Crystal record: TiTa2Sb (P42/mmc)

This crystal was built from TiV2Sb (P42/mmc) by replacing V by Ta.

Our DFT code relaxed the cell in r2SCAN, with our DFT code's soft PAW datasets, plane waves to 500 eV, Gaussian smearing of 0.1 eV. A copy was also relaxed with the hybrid HSE06 (our DFT code), PBEsol (our DFT code) and the machine-learned potential SevenNet-0.

Computing times, on virtual CPUs of a shared AMD EPYC server
Method | k-points | One run
r2SCAN (our DFT code) | 8×8×8 | 82 s on 1 CPU
PBEsol (our DFT code) | 8×8×8 | 43 s on 1 CPU
r2SCAN+D3(BJ) (our DFT code) | 8×8×8 | 66 s on 1 CPU
HSE06 (our DFT code) | 7×7×7 | 68 s on 8 CPUs
SevenNet-0 | n/a | under 1 s on 1 CPU
PBEsol+DMFT (w2dynamics) | 8×6×6 | not given
One run is the wall time to compute the 8-atom cell from scratch, at fixed geometry with those k-points, plus any analysis of its bands, orbitals and charges, which differs between methods. DMFT's k-points and times are for primitive cells, which can have fewer atoms, and one run covers its bands and all the iterations of its loop.

HSE06 tends to make a metal's bands too wide and its moments too large, so a GGA is often nearer to measurement. The density of states is a broadened average over interpolated bands, and can be 20% or more from the value at the Fermi level itself.

The crystal is tetragonal (P42/mmc). Its primitive cell in POSCAR format:
TiTa2Sb
1.0
5.2825 0 0
0 5.2825 0
0 0 5.186
Ti Ta Sb
2 4 2
Direct
0 0 0.25
0 0 0.75
0.2503 0.5 0.5
0.7497 0.5 0.5
0.5 0.2503 0
0.5 0.7497 0
0 0.5 0
0.5 0 0.5

At 0 K, PBEsol finds almost no stiffness against one strain, though PBEsol in the program Quantum ESPRESSO finds no imaginary vibration at the zone centre.

Property | Method and value
Formation energy (eV/atom) | r2SCAN gives −0.222, HSE06 gives −0.269, PBEsol gives −0.219, SevenNet-0 gives −0.216
Volume per atom (Å³) | r2SCAN gives 18.09, HSE06 gives 18.02, PBEsol gives 17.72, SevenNet-0 gives 18.43
Bulk modulus (GPa) | SevenNet-0 gives 188
Density of states at E_F (states/eV per atom) | r2SCAN gives 1.04, HSE06 gives 0.83, PBEsol gives 1.10
Highest phonon at Γ (cm⁻¹) | HSE06 gives 304, PBEsol gives 282, SevenNet-0 gives 229

It has no band gap in r2SCAN, and the states at the Fermi level are mainly Ta d and Ti d. It has none in HSE06 either. Dynamical mean-field theory (PBEsol+DMFT in w2dynamics; U = 3.7 eV and J = 0.57 eV on Ti d; a static U of 2 eV on Sb p) describes the paramagnet at 600 K. Such results depend on U and J, and some true Mott insulators stay metals. The paramagnet is a Fermi liquid. It has a mass enhancement of 1.1 and no large unscreened d moment.